Crystal record: LaIn2SbTe6 (Pm)

This crystal was built from BiIn2SbTe6 (Pm; itself made from Bi2Te3 by substitution) by replacing Bi by La.

Method
r2SCAN+rVV10: meta-GGA DFT (our DFT code), gave the structure
HSE06: hybrid DFT (VASP), at the r2SCAN+rVV10 geometry
rVV10: plane-wave DFT (our DFT code), relaxed for itself

Computing times, on virtual CPUs of a shared AMD EPYC server
Method | k-points | One run
r2SCAN+rVV10 (our DFT code) | 5×7×3 | 1.7 min on 2 CPUs
rVV10 (our DFT code) | 5×7×3 | 2.3 min on 1 CPU
r2SCAN (our DFT code) | 5×7×3 | 2 min on 1 CPU
SCAN+rVV10 (VASP) | 5×7×3 | not given
HSE06 (VASP) | 3×4×2 | not given
One run is the wall time to compute the 10-atom cell from scratch, at fixed geometry with those k-points, plus any analysis of its bands, orbitals and charges, which differs between methods.

An atom moved by 1.1 Å as the cell relaxed, so its bonds may not be those that it was built with. The cell's proportions changed by 26% as it relaxed. Spin-orbit coupling is left out of the properties listed below, though the crystal holds Sb and Te.

Properties
Band gap (eV): r2SCAN+rVV10 gives 0.89, HSE06 gives 1.14, rVV10 gives 0.61
Formation energy (eV/atom): r2SCAN+rVV10 gives −0.640, rVV10 gives −0.502
Volume per atom (Å³): r2SCAN+rVV10 gives 36.68, rVV10 gives 37.83
Bulk modulus (GPa): rVV10 gives 29
Harmonic-mean electron mass (m_e): r2SCAN+rVV10 gives 0.286
Harmonic-mean hole mass (m_e): r2SCAN+rVV10 gives 0.54

In r2SCAN+rVV10 the gap is indirect; the valence edge is mainly Te p.

Stability
At 0 K, r2SCAN+rVV10 finds no imaginary vibration at the zone centre.

Structure
The crystal is monoclinic (Pm). Its primitive cell in fractional coordinates:
a, b, c = 7.763, 4.454, 11.77 Å; α, β, γ = 90°, 115.66°, 90°
In 0.2992 0 0.231
In 0.7993 0.5 0.2384
Sb 0.1443 0.5 0.7845
Te 0.7075 0 0.3542
Te 0.1207 0 0.9728
Te 0.2135 0 0.6383
Te 0.2084 0.5 0.3497
Te 0.6016 0.5 0.9816
Te 0.7339 0.5 0.6381
La 0.6717 0 0.8113

La has 6 Te at 3.17 to 3.24 Å; In has 4 Te at 2.73 to 2.87 Å; Sb has 6 Te at 2.89 to 3.29 Å.